Relaxed structures: Zr2AuGe2

Films of Zr2AuGe2 with (100) faces were cut to different thicknesses. Each has the bulk's composition, and bare surfaces. Indices refer to the conventional cell of the ordered crystal (P4/mbm). The in-plane lattice was held at the bulk's, and all atoms relaxed.

Zr2AuGe2 (P4/mbm), relaxed in LDA (our DFT code):
{"group": "P4/mbm", "cell": {"a": 6.751, "c": 3.846}, "sites": [["Au", "2b", 0, 0, 0.5], ["Ge", "4h", 0.1273, 0.3727, 0.5], ["Zr", "4g", 0.1772, 0.6772, 0]]}

The (100) surface of Zr2AuGe2 (P4/mbm), 3.4 Å film, relaxed in r2SCAN (our DFT code):
5
Lattice="6.8672 0 0 0 3.903 0 0 0 15.4101" pbc="T T F"
Ge 3.354 1.951 6.41
Zr 4.908 0 7.56
Au 0 1.951 7.705
Zr 1.96 0 7.85
Ge 3.513 1.951 9

The (100) surface of Zr2AuGe2 (P4/mbm), 3.4 Å film, relaxed in PBEsol (GPAW):
5
Lattice="6.8154 0 0 0 3.87 0 0 0 15.4101" pbc="T T F"
Ge 3.269 1.935 6.41
Zr 4.865 0 7.489
Au 0 1.935 7.705
Zr 1.95 0 7.922
Ge 3.546 1.935 9

The (100) surface of Zr2AuGe2 (P4/mbm), 3.4 Å film, relaxed in LDA (our DFT code):
5
Lattice="6.7526 0 0 0 3.8459 0 0 0 15.4101" pbc="T T F"
Ge 3.309 1.923 6.42
Zr 4.835 0 7.598
Au 0 1.923 7.705
Zr 1.917 0 7.812
Ge 3.443 1.923 8.99

The (100) surface of Zr2AuGe2 (P4/mbm), 6.8 Å film, relaxed in r2SCAN (our DFT code):
10
Lattice="6.8672 0 0 0 3.903 0 0 0 18.8133" pbc="T T F"
Zr 4.737 0 6.733
Ge 2.658 1.951 6.665
Au 6.823 1.951 7.73
Ge 4.256 1.951 8.593
Zr 2.127 0 8.772
Zr 5.561 0 10.042
Ge 0.823 1.951 10.221
Au 3.39 1.951 11.083
Zr 1.304 0 12.08
Ge 6.092 1.951 12.148

The (100) surface of Zr2AuGe2 (P4/mbm), 6.8 Å film, relaxed in PBEsol (GPAW):
10
Lattice="6.8154 0 0 0 3.87 0 0 0 18.8133" pbc="T T F"
Zr 4.673 0 6.735
Ge 2.582 1.935 6.678
Au 6.805 1.935 7.747
Ge 4.238 1.935 8.576
Zr 2.148 0 8.813
Zr 5.556 0 10
Ge 0.831 1.935 10.237
Au 3.397 1.935 11.066
Zr 1.266 0 12.078
Ge 5.989 1.935 12.136

The (100) surface of Zr2AuGe2 (P4/mbm), 6.8 Å film, relaxed in LDA (our DFT code):
10
Lattice="6.7526 0 0 0 3.8459 0 0 0 18.8133" pbc="T T F"
Ge 2.556 1.923 6.707
Zr 4.64 0 6.757
Au 6.738 1.923 7.776
Ge 4.199 1.923 8.582
Zr 2.124 0 8.816
Zr 5.5 0 9.997
Ge 0.823 1.923 10.232
Au 3.362 1.923 11.037
Zr 1.264 0 12.057
Ge 5.933 1.923 12.106

The (100) surface of Zr2AuGe2 (P4/mbm), 10.2 Å film, relaxed in r2SCAN (our DFT code):
15
Lattice="6.8672 0 0 0 3.903 0 0 0 22.2165" pbc="T T F"
Zr 4.794 0 6.73
Ge 2.688 1.951 6.689
Au 0.026 1.951 7.576
Ge 4.298 1.951 8.605
Zr 2.182 0 8.809
Zr 5.65 0 9.926
Ge 0.85 1.951 10.205
Au 3.434 1.951 11.108
Ge 6.017 1.951 12.011
Zr 1.218 0 12.291
Zr 4.685 0 13.408
Ge 2.569 1.951 13.611
Au 6.841 1.951 14.64
Zr 2.073 0 15.487
Ge 4.179 1.951 15.528

The (100) surface of Zr2AuGe2 (P4/mbm), 10.2 Å film, relaxed in PBEsol (GPAW):
15
Lattice="6.8154 0 0 0 3.87 0 0 0 22.2165" pbc="T T F"
Zr 4.741 0 6.742
Ge 2.628 1.935 6.699
Au 0.036 1.935 7.646
Ge 4.271 1.935 8.599
Zr 2.194 0 8.846
Zr 5.615 0 9.937
Ge 0.858 1.935 10.215
Au 3.408 1.935 11.108
Ge 5.957 1.935 12.002
Zr 1.201 0 12.28
Zr 4.621 0 13.371
Ge 2.544 1.935 13.617
Au 6.78 1.935 14.57
Zr 2.075 0 15.474
Ge 4.188 1.935 15.517

The (100) surface of Zr2AuGe2 (P4/mbm), 10.2 Å film, relaxed in LDA (our DFT code):
15
Lattice="6.7526 0 0 0 3.8459 0 0 0 22.2165" pbc="T T F"
Ge 2.6 1.923 6.747
Zr 4.705 0 6.786
Au 0.032 1.923 7.699
Ge 4.224 1.923 8.626
Zr 2.171 0 8.869
Zr 5.56 0 9.946
Ge 0.853 1.923 10.23
Au 3.376 1.923 11.108
Ge 5.9 1.923 11.986
Zr 1.192 0 12.271
Zr 4.582 0 13.348
Ge 2.529 1.923 13.591
Au 6.72 1.923 14.517
Zr 2.048 0 15.431
Ge 4.152 1.923 15.47

The (100) surface of Zr2AuGe2 (P4/mbm), 13.6 Å film, relaxed in r2SCAN (our DFT code):
20
Lattice="6.8672 0 0 0 3.903 0 0 0 25.6197" pbc="T T F"
Zr 4.772 0 6.727
Ge 2.663 1.951 6.671
Au 0.015 1.951 7.596
Ge 4.281 1.951 8.578
Zr 2.158 0 8.802
Zr 5.621 0 9.927
Ge 0.829 1.951 10.206
Au 3.365 1.951 11.038
Ge 6 1.951 11.999
Zr 1.197 0 12.323
Zr 4.631 0 13.297
Ge 2.567 1.951 13.621
Au 6.798 1.951 14.582
Ge 4.262 1.951 15.414
Zr 2.188 0 15.693
Zr 5.592 0 16.818
Ge 0.847 1.951 17.042
Au 3.449 1.951 18.024
Zr 1.339 0 18.892
Ge 6.097 1.951 18.949

The (100) surface of Zr2AuGe2 (P4/mbm), 13.6 Å film, relaxed in PBEsol (GPAW):
20
Lattice="6.8154 0 0 0 3.87 0 0 0 25.6197" pbc="T T F"
Ge 2.608 1.935 6.699
Zr 4.726 0 6.757
Au 0.022 1.935 7.663
Ge 4.253 1.935 8.592
Zr 2.165 0 8.845
Zr 5.585 0 9.947
Ge 0.834 1.935 10.224
Au 3.356 1.935 11.062
Ge 5.94 1.935 12.002
Zr 1.18 0 12.315
Zr 4.588 0 13.305
Ge 2.532 1.935 13.617
Au 6.764 1.935 14.558
Ge 4.242 1.935 15.396
Zr 2.178 0 15.673
Zr 5.573 0 16.775
Ge 0.845 1.935 17.028
Au 3.429 1.935 17.957
Zr 1.318 0 18.863
Ge 6.016 1.935 18.921

The (100) surface of Zr2AuGe2 (P4/mbm), 13.6 Å film, relaxed in LDA (our DFT code):
20
Lattice="6.7526 0 0 0 3.8459 0 0 0 25.6197" pbc="T T F"
Zr 4.69 0 6.815
Ge 2.581 1.923 6.764
Au 0.02 1.923 7.731
Ge 4.209 1.923 8.635
Zr 2.144 0 8.886
Zr 5.531 0 9.974
Ge 0.827 1.923 10.255
Au 3.325 1.923 11.078
Ge 5.888 1.923 12.009
Zr 1.172 0 12.322
Zr 4.548 0 13.298
Ge 2.511 1.923 13.611
Au 6.701 1.923 14.542
Ge 4.204 1.923 15.365
Zr 2.155 0 15.646
Zr 5.52 0 16.734
Ge 0.833 1.923 16.985
Au 3.396 1.923 17.889
Zr 1.313 0 18.805
Ge 5.957 1.923 18.856
